Relaxed structures: Mg3ZnO4

In Mg3ZnO4, one O atom in 16 (next to 3 Mg and 3 Zn) was replaced by N, F or P. All runs used one cell of 32 atoms, in which the atoms and the lattice relaxed.

Mg3ZnO4 (P21/m), relaxed in PBE (VASP):
{"group": "P2_1/m", "cell": {"a": 5.224, "b": 3.022, "c": 10.017, "beta": 99.98}, "sites": [["Mg", "2e", 0.1251, 0.75, 0.6253], ["Mg", "2e", 0.1266, 0.25, 0.1268], ["Mg", "2e", 0.376, 0.75, 0.377], ["O", "2e", 0.0056, 0.75, 0.2525], ["O", "2e", 0.2426, 0.75, 0.0021], ["O", "2e", 0.2497, 0.25, 0.5006], ["O", "2e", 0.4976, 0.25, 0.2542], ["Zn", "2e", 0.3745, 0.25, 0.8747]]}

N substituting for O (next to 3 Mg and 3 Zn) in Mg3ZnO4 (P21/m), 1 in 16, spin-polarized, relaxed in PBE (VASP):
32
Lattice="-5.221 3.0207 -0.0031 5.221 3.0207 0.0031 1.7345 -3.0207 -9.9176" pbc="T T T"
O 2.951 -2.279 -9.898
N 5.586 -0.755 -9.896
O 2.951 0.769 -9.898
Zn 4.796 0.728 -8.68
Zn -0.425 0.782 -8.683
Mg 2.168 -0.755 -8.649
Mg 2.176 2.266 -8.63
O -1.295 -0.755 -7.426
O -3.878 0.759 -7.391
O 1.343 0.751 -7.388
O -1.345 2.266 -7.369
Mg 0.447 -0.755 -6.199
Mg -2.169 0.758 -6.174
Mg 3.052 0.752 -6.171
Mg 0.438 2.266 -6.198
O -0.427 0.755 -4.965
O -3.046 2.266 -4.951
O 2.183 2.266 -4.956
O -0.427 3.776 -4.965
Mg -1.304 2.266 -3.751
Mg 1.315 0.752 -3.722
Mg 3.916 2.266 -3.743
Mg 1.315 3.779 -3.722
O -2.154 0.771 -2.545
O 0.437 2.266 -2.499
O 5.632 2.266 -2.512
O -2.154 3.76 -2.545
Mg -0.445 0.759 -1.286
Mg -0.445 3.772 -1.286
Zn -3.061 2.266 -1.249
Zn 2.199 2.266 -1.232
O -1.284 2.266 -0.024

F substituting for O (next to 3 Mg and 3 Zn) in Mg3ZnO4 (P21/m), 1 in 16, spin-polarized, relaxed in PBE (VASP):
32
Lattice="-5.2808 3.039 0.016 5.2808 3.039 -0.016 1.7904 -3.039 -9.9559" pbc="T T T"
O 3.058 -2.279 -9.931
O 3.058 0.76 -9.931
Mg 2.208 -0.76 -8.695
Zn 4.798 0.8 -8.657
Zn -0.483 0.719 -8.641
Mg 2.268 2.279 -8.64
O 3.922 -0.76 -7.394
O 1.345 0.768 -7.443
O 3.936 2.279 -7.382
O 1.345 3.79 -7.443
Mg 0.447 -0.76 -6.205
Mg -2.2 0.763 -6.166
Mg 3.08 0.756 -6.182
Mg 0.437 2.279 -6.222
O 2.203 -0.76 -4.969
O -0.429 0.759 -4.977
O 4.852 0.76 -4.993
O 2.202 2.279 -4.97
Mg -1.317 2.279 -3.763
Mg 3.972 2.279 -3.761
Mg 1.337 0.753 -3.744
Mg 1.337 3.805 -3.744
O 0.422 2.279 -2.55
O 0.439 -0.76 -2.536
O -2.158 0.749 -2.522
O 3.123 0.77 -2.538
Mg -0.405 0.804 -1.323
Zn 2.131 2.279 -1.28
Mg -0.405 3.754 -1.323
Zn -3.063 2.279 -1.219
F -0.986 5.318 -0.148
O -1.266 2.279 -0.035

P substituting for O (next to 3 Mg and 3 Zn) in Mg3ZnO4 (P21/m), 1 in 16, spin-polarized, relaxed in PBE (VASP):
32
Lattice="-5.2663 3.0777 0.0308 5.2663 3.0777 -0.0308 1.8138 -3.0777 -10.2007" pbc="T T T"
P 5.496 -0.769 -10.169
O -2.319 0.686 -10.107
O 2.947 0.853 -10.138
Mg 2.273 -0.769 -8.946
Zn 4.846 0.857 -8.774
Mg 2.299 2.308 -8.772
Zn -0.42 0.682 -8.743
O 4.013 2.308 -7.582
O -3.86 0.788 -7.507
O 1.406 0.751 -7.537
O -1.345 2.308 -7.451
Mg 0.481 2.308 -6.356
Mg 0.53 -0.769 -6.332
Mg 3.108 0.741 -6.316
Mg -2.158 0.798 -6.285
O -0.375 0.763 -5.097
O -3.037 2.308 -5.063
O 2.247 2.308 -5.121
O -0.375 3.853 -5.097
Mg 1.382 0.733 -3.882
Mg -1.291 2.308 -3.879
Mg 4.012 2.308 -3.906
Mg 1.382 3.884 -3.882
O 3.15 0.745 -2.744
O -2.116 0.794 -2.713
O 0.489 -0.769 -2.61
O 0.484 2.308 -2.636
Zn 2.211 2.308 -1.621
Mg -0.382 0.844 -1.41
Mg -0.382 3.773 -1.41
Zn -3.104 2.308 -1.144
O -1.29 2.308 -0.119
